Relaxed structures: GeS2

In GeS2, one S atom in 24 (site 1 of 3) was replaced by C or Sn. All runs used one cell of 36 atoms, in which the atoms and the lattice relaxed.

C substituting for S (site 1 of 3) in GeS2 (Fdd2), 1 in 24, spin-polarized, relaxed in HSE06:
36
Lattice="0.0026 0.0199 8.4251 10.8648 -0.0417 0.0038 -5.4745 11.4277 0.0258" pbc="T T T"
Ge 1.533 3.11 0.028
Ge 3.863 8.255 0.043
S 0.93 5.121 0.759
S 4.487 6.264 0.809
S 0.465 1.626 1.29
S 4.894 9.756 1.314
Ge 2.693 5.688 1.989
Ge 4.257 2.585 2.133
S 6.44 3.019 2.09
S -1.064 8.473 2.107
Ge 1.142 8.793 2.133
S 1.728 10.813 2.821
S 3.651 0.586 2.905
S 3.154 4.036 3.407
S 2.185 7.314 3.424
Ge 5.465 -0.011 4.055
S 9.148 2.821 4.223
S -3.761 8.663 4.215
Ge 6.937 3.114 4.28
Ge -1.561 8.32 4.271
C 6.091 1.55 4.976
S -0.998 6.297 5.003
S 6.283 5.056 5.132
S -0.499 9.811 5.54
Ge 8.109 5.685 6.245
S 1.018 2.947 6.296
S 4.383 8.466 6.311
Ge -1.186 2.634 6.367
Ge 6.582 8.814 6.373
S 9.077 0.564 7.061
S -3.705 10.878 7.095
S 8.658 4.068 7.68
S -3.233 7.38 7.658
Ge 10.851 -0.022 8.276
S 3.736 2.779 8.397
S 1.662 8.591 8.402

C substituting for S (site 1 of 3) in GeS2 (Fdd2), 1 in 24, spin-polarized, relaxed in PBEsol:
36
Lattice="0.005 0.0226 8.1239 10.8663 -0.0329 0.0067 -5.4664 11.316 0.0279" pbc="T T T"
Ge 1.478 3.108 0.015
Ge 3.935 8.152 0.031
S 0.897 5.136 0.729
S 4.537 6.139 0.774
S 0.429 1.645 1.33
S 4.942 9.632 1.359
S 6.379 2.962 1.943
Ge 2.702 5.637 1.945
S -0.989 8.398 1.946
Ge 4.196 2.528 2.049
Ge 1.211 8.739 2.045
S 1.768 10.782 2.705
S 3.599 0.517 2.81
S 3.124 3.969 3.371
S 2.236 7.281 3.386
Ge 5.463 0.002 3.942
S 9.074 2.817 4.001
S -3.683 8.576 3.982
Ge 6.864 3.125 4.137
Ge -1.488 8.215 4.108
S -0.948 6.175 4.827
C 6.033 1.576 4.867
S 6.248 5.099 4.952
S -0.444 9.683 5.426
S 0.956 2.91 5.987
S 4.461 8.412 6.004
Ge 9.623 2.549 6.141
Ge 8.116 5.644 6.058
Ge -4.21 8.804 6.131
S 9.048 0.501 6.805
S -3.651 10.841 6.844
S 8.626 4.008 7.5
S -3.189 7.345 7.474
S 3.679 2.766 8.015
S 1.74 8.502 8.018
Ge 5.392 11.303 8.044

C substituting for S (site 1 of 3) in GeS2 (Fdd2), 1 in 24, spin-polarized, relaxed in r2SCAN:
36
Lattice="0.006 0.0072 8.1191 11.0081 -0.0316 0.008 -5.5362 11.3766 0.0056" pbc="T T T"
Ge 3.978 8.211 0.012
S 0.954 5.137 0.723
S 4.56 6.203 0.773
S 0.456 1.655 1.315
S 4.988 9.693 1.33
S 6.439 2.997 1.935
Ge 2.741 5.668 1.944
S -0.974 8.419 1.933
Ge 4.262 2.551 2.032
Ge 1.222 8.776 2.027
S 1.759 10.812 2.714
S 3.689 0.547 2.82
S 3.186 3.995 3.345
S 2.249 7.316 3.36
Ge 5.53 -0.002 3.962
S 9.172 2.782 3.987
S -3.708 8.627 3.962
Ge 6.969 3.113 4.117
Ge -1.516 8.262 4.086
S -0.991 6.228 4.823
C 6.124 1.576 4.872
S 6.377 5.089 4.94
S -0.478 9.737 5.4
S 0.944 2.931 5.973
S 4.542 8.415 5.986
Ge -1.252 2.592 6.113
Ge 8.228 5.664 6.051
Ge -4.275 8.823 6.104
S 9.194 0.522 6.82
S -3.742 10.858 6.829
S -3.245 7.37 7.441
S 8.755 4.022 7.468
Ge 10.995 -0.024 8.026
S 3.708 2.731 7.999
S 1.789 8.562 8.002
Ge 1.515 3.116 8.117

Sn substituting for S (site 1 of 3) in GeS2 (Fdd2), 1 in 24, relaxed in HSE06:
36
Lattice="-0.0683 0.1513 8.2632 10.9079 0.2255 -0.0957 -5.2245 11.4768 0.2658" pbc="T T T"
Ge 1.577 3.124 0.067
S 3.734 2.615 0.196
S 1.02 5.178 0.725
S 4.57 6.512 0.806
S 0.221 1.682 1.128
S 4.918 10.115 1.344
Ge 2.758 5.876 1.951
S -0.99 8.81 2.079
S 6.474 3.105 2.17
Ge 1.222 9.042 2.167
Ge 4.313 2.714 2.366
S 1.88 11.011 2.897
S 2.177 7.459 3.402
S 3.75 0.938 3.541
S 3.235 4.319 3.454
S 9.334 3.438 3.801
Ge -1.462 8.512 4.233
S -3.665 8.914 4.227
Ge 7.114 3.394 4.326
Ge 0.491 11.568 4.594
S 6.433 5.521 4.782
S -0.956 6.433 4.839
S -0.285 9.729 5.637
Ge -0.955 2.907 5.968
Ge 8.189 6.099 5.963
S 1.236 3.1 6.122
S 9.292 0.971 6.227
S 4.509 8.926 6.204
Ge 6.729 9.2 6.287
Sn 6.615 1.653 6.439
S -3.556 10.96 7.218
S 8.819 4.394 7.311
S -3.149 7.436 7.6
Ge 5.519 11.821 8.179
Ge 3.912 8.68 8.336
S 1.708 8.965 8.269

Sn substituting for S (site 1 of 3) in GeS2 (Fdd2), 1 in 24, relaxed in PBEsol (doubtful: it relaxed to a cell whose proportions differ from the given one's by over 8%):
36
Lattice="-0.0462 0.1292 7.7371 11.091 0.2407 -0.0599 -5.2932 11.3262 0.2038" pbc="T T T"
S 1.141 5.214 0.521
S 4.759 6.406 0.809
S 0.227 1.752 1.164
S 5.077 9.98 1.399
Ge 2.859 5.809 1.838
S -0.837 8.743 1.774
S 6.497 3.041 1.929
Ge 1.364 8.955 2.026
Ge 4.349 2.611 2.167
S 1.999 10.921 2.791
S 3.267 4.189 3.301
S 2.229 7.355 3.319
S 3.814 0.832 3.359
S 9.316 3.385 3.452
S -3.604 8.78 3.747
Ge -1.407 8.379 3.894
Ge 7.124 3.342 4.101
S -0.992 6.25 4.412
Ge 0.503 11.426 4.435
S 6.484 5.496 4.524
S -0.311 9.55 5.413
S 1.137 2.999 5.528
Ge -1.063 2.828 5.555
Ge 8.321 6.029 5.614
S 4.726 8.83 5.666
Ge 6.933 9.128 5.83
S 9.366 0.905 5.873
Sn 6.762 1.677 6.319
S -3.6 10.915 6.67
S 8.963 4.336 6.994
S -3.135 7.402 7.19
Ge 10.936 0.366 7.504
S 1.933 8.832 7.618
S 3.697 2.638 7.736
Ge 1.543 3.227 7.713
Ge 4.132 8.55 7.794

Sn substituting for S (site 1 of 3) in GeS2 (Fdd2), 1 in 24, relaxed in r2SCAN (doubtful: it relaxed to a cell whose proportions differ from the given one's by over 8%):
36
Lattice="-0.0428 0.1611 7.7288 11.2483 0.2236 -0.0528 -5.3876 11.4249 0.2457" pbc="T T T"
S 1.117 5.197 0.653
S 4.733 6.445 0.78
S 0.32 1.692 1.206
S 5.131 10.015 1.419
S -0.824 8.784 1.792
S 6.564 3.111 1.941
Ge 2.879 5.847 1.881
Ge 1.375 9.019 2.028
Ge 4.417 2.68 2.171
S 1.975 10.984 2.817
S 3.893 0.865 3.305
S 3.366 4.252 3.338
S 2.271 7.436 3.316
S 9.428 3.394 3.49
S -3.631 8.887 3.768
Ge -1.44 8.466 3.906
Ge 7.229 3.379 4.102
Ge 0.464 11.51 4.43
S -1.031 6.355 4.474
S 6.627 5.533 4.561
S -0.364 9.656 5.413
Ge -1.098 2.891 5.585
S 1.098 3.083 5.567
Ge 8.443 6.086 5.67
S 4.816 8.897 5.673
Ge 7.021 9.199 5.849
S 9.528 0.955 5.941
Sn 6.827 1.642 6.268
S -3.69 10.998 6.707
S 9.1 4.395 7.026
S -3.222 7.486 7.207
S 1.982 8.977 7.618
S 3.726 2.778 7.741
Ge 1.554 3.276 7.744
Ge 4.17 8.646 7.788
Ge 5.731 11.784 7.767
